Crystal record: Pd7Cu4In (P-1)

The starting structure is a calculated one from the Alexandria database (agm006088485).

Method
The geometry is from r2SCAN (our DFT code, 500 eV cutoff) under symmetry constraints. Single-point runs followed with the hybrid HSE06 (our DFT code). Values from PBEsol (our DFT code) and the machine-learned potential SevenNet-0 follow a separate relaxation.

Computing times, on virtual CPUs of a shared AMD EPYC server
Method | k-points | One run
r2SCAN (our DFT code) | 7×6×5 | 1.9 min on 2 CPUs
r2SCAN (VASP) | 7×6×5 | not given
PBEsol (our DFT code) | 7×6×5 | 2.1 min on 1 CPU
r2SCAN+SOC (our DFT code) | 7×6×5 | 2.7 min on 6 CPUs
HSE06 (our DFT code) | 7×6×5 | 2.1 min on 8 CPUs
SevenNet-0 | n/a | under 1 s on 1 CPU
One run is the wall time to compute the 12-atom cell from scratch, at fixed geometry with those k-points, plus any analysis of its bands, orbitals and charges, which differs between methods.

HSE06 tends to make a metal's bands too wide and its moments too large, so a GGA is often nearer to measurement. The density of states is a broadened average over interpolated bands, and can be 20% or more from the value at the Fermi level itself.

Structure
The crystal is triclinic (P-1). Its primitive cell in fractional coordinates:
a, b, c = 4.736, 5.446, 7.187 Å; α, β, γ = 76.96°, 71.87°, 88.93°
Cu 0.1678 0.9166 0.3323
Cu 0.8322 0.0834 0.6677
Cu 0.3453 0.3283 0.6596
Cu 0.6547 0.6717 0.3404
Pd 0 0 0
Pd 0.1706 0.4162 0.3429
Pd 0.8294 0.5838 0.6571
Pd 0.3239 0.837 0.6586
Pd 0.6761 0.163 0.3414
Pd 0.4955 0.2457 0.9978
Pd 0.5045 0.7543 0.0022
In 0 0.5 0

Stability
At 0 K, PBEsol finds no imaginary vibration at the zone centre.

Properties
Property | r2SCAN | HSE06 | PBEsol | SevenNet-0
Formation energy (eV/atom) | −0.204 | n/a | −0.180 | −0.178
Volume per atom (Å³) | 14.28 | n/a | 13.99 | 14.80
Bulk modulus (GPa) | n/a | n/a | 179 | 149
Density of states within 0.4 eV of E_F (states/eV per atom) | 0.52 | 0.27 | 0.63 | n/a
Shear modulus (GPa) | n/a | n/a | 53 | 28
Debye temperature from elasticity (K) | n/a | n/a | 305 | 226
Highest phonon at Γ (cm⁻¹) | n/a | n/a | 244 | 202

It has no band gap in r2SCAN, and the states at the Fermi level are mainly Pd d. It has none in HSE06 either.